Relaxed structures: ZnGeO3

Films of ZnGeO3 with (11-20) faces were cut to different thicknesses. Each has the bulk's composition, and bare surfaces. Indices refer to the conventional cell of the ordered crystal (R3c). The in-plane lattice was held at the bulk's, and all atoms relaxed.

The (11-20) surface of ZnGeO3 (R3c), 5.1 Å film, relaxed in PBE (Quantum ESPRESSO):
20
Lattice="7.3558 0.0015 0 -0.3094 5.3002 0 0 0 17.5854" pbc="T T F"
O -0.004 4.186 6.596
O 3.273 0.957 6.733
O 5.352 2.405 6.949
Zn 5.311 0.346 7.116
Zn 1.497 5.143 7.377
Ge 7.017 2.871 7.717
Ge 3.584 2.416 7.777
O 1.814 2.886 8.127
O 7.028 1.011 8.184
O 4.078 4.232 8.237
O 4.233 1.582 9.348
O 6.874 3.661 9.401
O 1.969 0.236 9.458
Ge 3.429 5.066 9.808
Ge 7.172 0.221 9.869
Zn 1.652 2.493 10.208
Zn 5.157 2.996 10.469
O 5.197 5.056 10.637
O 3.118 3.607 10.852
O 0.151 1.536 10.989

The (11-20) surface of ZnGeO3 (R3c), 7.6 Å film, relaxed in PBE (Quantum ESPRESSO):
30
Lattice="7.3558 0.0015 0 -0.3094 5.3002 0 0 0 20.1336" pbc="T T F"
O 3.263 1.083 6.411
O 5.711 2.145 6.637
O -0.142 4.469 6.702
Zn 5.728 0.038 7.081
Zn 1.688 0.344 7.295
Ge 3.976 2.349 7.368
Ge 7.087 2.899 7.618
O 4.046 4.068 7.763
O 1.45 2.449 7.854
O 6.717 1.058 8.556
O 4.086 1.623 9.111
O 1.523 5.156 9.344
O 6.734 3.64 9.358
Zn 1.497 2.897 9.803
Ge 7.213 0.164 9.988
Ge 3.535 0.164 10.146
Zn 5.175 2.898 10.33
O 3.057 3.639 10.775
O 5.201 5.157 10.789
O 0.408 1.623 11.022
O 3.039 1.057 11.577
O 5.127 2.449 12.28
O 0.368 4.067 12.371
Ge 3.41 2.898 12.515
Zn 5.366 0.345 12.838
Ge 0.298 2.348 12.766
Zn 2.05 0.037 13.053
O 3.535 4.469 13.432
O 2.033 2.145 13.497
O 6.941 1.084 13.723

The (11-20) surface of ZnGeO3 (R3c), 10.2 Å film, relaxed in PBE (Quantum ESPRESSO):
40
Lattice="7.3558 0.0015 0 -0.3094 5.3002 0 0 0 22.6818" pbc="T T F"
O -0.1 4.163 6.521
O 3.26 0.836 6.714
O 5.295 2.328 6.874
Zn 5.308 0.237 7.317
Zn 1.479 5.028 7.253
Ge 6.941 2.804 7.601
Ge 3.545 2.364 7.674
O 1.794 2.867 7.934
O 7.008 1.019 8.297
O 4.077 4.159 8.446
O 4.147 1.582 9.227
O 6.839 3.632 9.244
O 1.596 5.238 9.406
Ge 0.061 0.149 10.012
Zn 1.491 3.005 9.965
Ge 3.378 5.299 10.055
Zn 5.169 3.045 10.154
O 5.3 5.209 10.63
O 3.152 3.59 10.945
O 0.5 1.651 11.026
O 3.306 0.94 11.737
O 0.345 4.302 11.656
O 5.455 2.559 12.051
Zn 5.324 0.395 12.528
Ge 3.532 2.649 12.626
Zn 1.645 0.355 12.716
Ge -0.094 2.799 12.67
O 1.751 2.588 13.276
O 6.994 0.982 13.438
O 3.992 4.232 13.455
O 4.231 1.509 14.236
O 6.854 3.669 14.385
O 1.949 0.216 14.748
Ge 3.39 5.015 15.008
Ge 7.095 0.154 15.081
Zn 1.633 2.378 15.428
Zn 5.153 2.887 15.365
O 5.14 4.979 15.808
O 3.105 3.486 15.968
O 0.054 1.513 16.161
